Crystal record: Sr5Fe2V3O14 (P-3m1)

The starting structure is that of Ba5V5O14 (P-3m1), with the V on one of its sites replaced by Fe, and Ba replaced by Sr.

Method
VASP relaxed the atoms and the lattice in PBE+U, with PBE PAW potentials (O, V_pv, Fe_pv, Sr_sv), a 520 eV cutoff, Gaussian smearing of 0.05 eV, U = 3.25 eV on V d, U = 5.3 eV on Fe d and 5×5×2 k-points along the computed cell's own vectors. r2SCAN was run once at that geometry, with no U, from the same starting spins. The spins are collinear and spin–orbit coupling is left out, so no moment has an orbital part. An atom's moment is the part within a sphere round it, so the atoms' moments needn't add up to the cell's. In a test, such moments on V to Ni lay typically 0.2 to 0.4 μB from measured ordered moments. In a test, a search of spin orders like the one below ended with antiparallel spins for three in four known antiferromagnets, and with parallel ones for seven in eight ferromagnets.

Computing times, on virtual CPUs of a shared Intel Xeon server
Method | k-points | Work | Runs | Total CPU time
PBE+U (VASP) | 5×5×2 | 1 cell of 24 atoms, relaxed | 5 | 3.7 h
r2SCAN (VASP) | 5×5×2 | 1 cell of 24 atoms, fixed geometry | 1 | 86 min
A total includes any relaxation, mostly from another method's geometry, and further runs for band edges, spin states, other properties or references, whose cells and meshes can differ.

A machine-learned potential finds that the relaxed structure, once disturbed, distorts and gains about 8 meV per atom or more. The PBE+U formation energy is against the pure elements, each relaxed by the same method but with no U on V or Fe. It includes the fitted corrections of Wang et al. (2021) that the Materials Project uses: −0.687 eV for each O, −1.700 eV for each V and −2.256 eV for each Fe. In a test on known compounds, such values lay typically 0.05 eV per atom from measured enthalpies, and over 0.18 in one case of ten. It doesn't show whether the crystal is stable against other compounds.

Structure
The crystal is trigonal, P-3m1 (No. 164), with a = 5.780 Å, c = 11.708 Å. These and the sites are of the conventional cell, and the computed one has 24 atoms.

Element | Site | Position | Spin moment in PBE+U (μB) | Spin moment in r2SCAN (μB)
O | 6i | 0.1596, 0.3193, 0.1002 | 0.03 | 0.06
O | 6i | 0.3390, 0.1695, 0.3294 | 0.01 | 0.03
O | 2d | 1/3, 2/3, 0.4712 | −0.01 | −0.01
V | 1a | 0, 0, 0 | 0.97 | 0.67
V | 2d | 2/3, 1/3, 0.3827 | 0.09 | 0.00
Fe | 2c | 0, 0, 0.2179 | 3.72 | 3.64
Sr | 2d | 2/3, 1/3, 0.0588 | 0.01 | 0.01
Sr | 2d | 1/3, 2/3, 0.2513 | 0.00 | 0.00
Sr | 1b | 0, 0, 1/2 | 0.00 | 0.00

Results
Property | Method and value
Net spin moment of the 24-atom cell | PBE+U gives 9.00 μB, r2SCAN gives 8.75 μB
Formation energy | PBE+U gives −2.717 eV/atom
Volume | PBE+U gives 14.12 Å³ per atom

In PBE+U the state given has parallel spins, and a gap at the computed k-points. Its spins started with sizes of 3 μB on V and 5 μB on Fe. The crystal was first relaxed from a start with parallel spins, and two other patterns of signs were then tried at that geometry. The first state is the one given. The nearest other had antiparallel spins that don't cancel, with a net moment of 1.00 μB for this cell, and lay 10 meV per atom of Fe or V above it. An order that wasn't tried may lie lower. The relaxation kept the symmetry of the atoms and their starting spins. Any distortions of under 0.02 Å were then averaged out.